Computed properties of ZrTaSiGe (Pmm2)

ZrTaSiGe was derived from ZrTiSiGe (Pmm2; itself made from TiSi by substitution) by replacing Ti by Ta.

How was it computed?
We optimised the atoms and lattice with plane-wave LDA in GPAW, keeping the symmetry. For comparison we relaxed it with the machine-learned potential PET-MAD-S 1.6.

Computing times, on virtual CPUs of a shared server
Method | k-points | One run
LDA (GPAW) | 9×5×7 | 3 min on 2 CPUs
LAK (VASP) | 9×5×7 | not given
PET-MAD-S 1.6 | n/a | under 1 s on 1 CPU
One run is the wall time to compute the 8-atom cell from scratch, at fixed geometry with those k-points, plus any analysis of its bands, orbitals and charges, which differs between methods.

A machine-learned potential finds that this structure, once disturbed, distorts and gains at least 174 meV per atom. The density of states is a broadened average over interpolated bands, and can be 20% or more from the value at the Fermi level itself.

What does the calculation predict?
Property | LDA | PET-MAD-S 1.6
Formation energy (eV/atom) | −0.427 | −0.362
Volume per atom (Å³) | 16.71 | 17.47
Density of states at E_F (states/eV per atom) | 0.46 | n/a

It has no band gap in LDA, and the states at the Fermi level are mainly Ta d and Zr d.

What is known of its stability?
At 0 K, PET-MAD-S 1.6 finds it unstable against strain.

Where are the atoms?
The crystal is orthorhombic (Pmm2). Its primitive cell in POSCAR format:
ZrTaSiGe
1.0
3.7327 0 0
0 7.4117 0
0 0 4.831
Si Ta Ge Zr
2 2 2 2
Direct
0 0.7559 0.5859
0 0.2441 0.5859
0 0.5 0.9963
0.5 0 0.5931
0.5 0.2539 0.0241
0.5 0.7461 0.0241
0.5 0.5 0.4974
0 0 0.0993